Computed properties of PdPt2Al (P4/mmm)

PdPt2Al was modelled from Pt3Al (Pm-3m) by replacing 33.3% of the Pt by Pd in an ordered pattern.

Structure relaxed by PBEsol in the program VASP. Also run on that structure: the hybrid HSE06 (VASP). Relaxed separately: the machine-learned potential SevenNet-0 and r2SCAN (VASP).

Computing times, on virtual CPUs of a shared Intel Xeon server
Method | k-points | One run
PBEsol (VASP) | 9×9×9 | not given
r2SCAN (VASP) | 9×9×9 | not given
OFR2 (VASP) | 9×9×9 | not given
HSE06 (VASP) | 8×8×8 | not given
RPA@PBEsol (VASP) | n/a | not given
SevenNet-0 | n/a | under 1 s on 1 CPU
PBEsol+DMFT (w2dynamics) | 12×12×12 | 5.3 min on 8 CPUs
One run is the wall time to compute the 4-atom cell from scratch, at fixed geometry with those k-points, plus any analysis of its bands, orbitals and charges, which differs between methods. HSE06 (VASP) takes its exact exchange from every second k-point along each axis. The RPA's time for a cell covers about twenty starts of its program, on the primitive cell and several k-meshes, which count as one run. DMFT's k-points and times are for primitive cells, which can have fewer atoms, and one run covers its bands and all the iterations of its loop.

The Fermi velocity is from interpolated bands, which at times puts it 10 to 20% too low. HSE06 tends to make a metal's bands too wide and its moments too large, so a GGA is often nearer to measurement. The density of states is a broadened average over interpolated bands, and can be 20% or more from the value at the Fermi level itself.

The crystal is tetragonal (P4/mmm). Its primitive cell in fractional coordinates:
a, b, c = 3.884, 3.884, 3.821 Å; α, β, γ = 90°, 90°, 90°
Al 0 0 0
Pt 0.5 0 0.5
Pt 0 0.5 0.5
Pd 0.5 0.5 0

Property | Method and value
Formation energy (eV/atom) | PBEsol gives −0.687, SevenNet-0 gives −0.704, r2SCAN gives −0.692
Volume per atom (Å³) | PBEsol gives 14.41, SevenNet-0 gives 15.08, r2SCAN gives 14.65
Bulk modulus (GPa) | SevenNet-0 gives 188, r2SCAN gives 226
Density of states at E_F (states/eV per atom) | PBEsol gives 0.75, HSE06 gives 0.52, r2SCAN gives 0.73
Shear modulus (GPa) | SevenNet-0 gives 48, r2SCAN gives 84
Debye temperature from elasticity (K) | SevenNet-0 gives 248, r2SCAN gives 325
Highest phonon at Γ (cm⁻¹) | PBEsol gives 238, SevenNet-0 gives 166, r2SCAN gives 233
Mean Fermi velocity (10⁵ m/s) | PBEsol gives 3.8, HSE06 gives 5.8, r2SCAN gives 4.0

It has no band gap in PBEsol, and the states at the Fermi level are mainly Pt d and Pd d. It has none in HSE06 either. Dynamical mean-field theory (PBEsol+DMFT in w2dynamics; U = 5.1 eV and J = 0.7 eV on Pd d) describes the paramagnet at 600 K. Such results depend on U and J. The paramagnet is a Fermi liquid. It has a mass enhancement of 1.0 and no large unscreened d moment.

At 0 K, PBEsol finds no imaginary vibration at the zone centre, though SevenNet-0 finds it unstable, with imaginary vibration in a supercell of 32 atoms (down to 39i cm⁻¹). The RPA's numerical error is about 5 meV per atom in a crystal with a clear gap and 15 in one without (40 in a magnetic metal), or at times three times that, so it doesn't resolve smaller differences. In RPA@PBEsol (VASP), at the PBEsol geometry and so with some strain energy, this crystal's formation energy from the elements is −0.693 eV/atom.